Relaxed structures: Ba2CaMnO6

In Ba2CaMnO6, every Ca atom was replaced by Mg or Sr. Each began in the structure of Ba2CaMnO6, and the atoms and the lattice relaxed within its symmetry.

Ba2MgMnO6 (Fm-3m), spin-polarized, relaxed in PBEsol (VASP):
{"group": "Fm-3m", "cell": {"a": 7.862}, "sites": [["Ba", "8c", 0.25, 0.25, 0.25], ["Mg", "4a", 0, 0, 0], ["Mn", "4b", 0, 0, 0.5], ["O", "24e", 0, 0, 0.2655]]}

Ba2SrMnO6 (Fm-3m), spin-polarized, relaxed in r2SCAN (VASP):
{"group": "Fm-3m", "cell": {"a": 8.448}, "sites": [["Ba", "8c", 0.25, 0.25, 0.25], ["Mn", "4b", 0, 0, 0.5], ["O", "24e", 0, 0, 0.2807], ["Sr", "4a", 0, 0, 0]]}

Ba2SrMnO6 (Fm-3m), spin-polarized, relaxed in PBEsol (VASP):
{"group": "Fm-3m", "cell": {"a": 8.333}, "sites": [["Ba", "8c", 0.25, 0.25, 0.25], ["Mn", "4b", 0, 0, 0.5], ["O", "24e", 0, 0, 0.2812], ["Sr", "4a", 0, 0, 0]]}
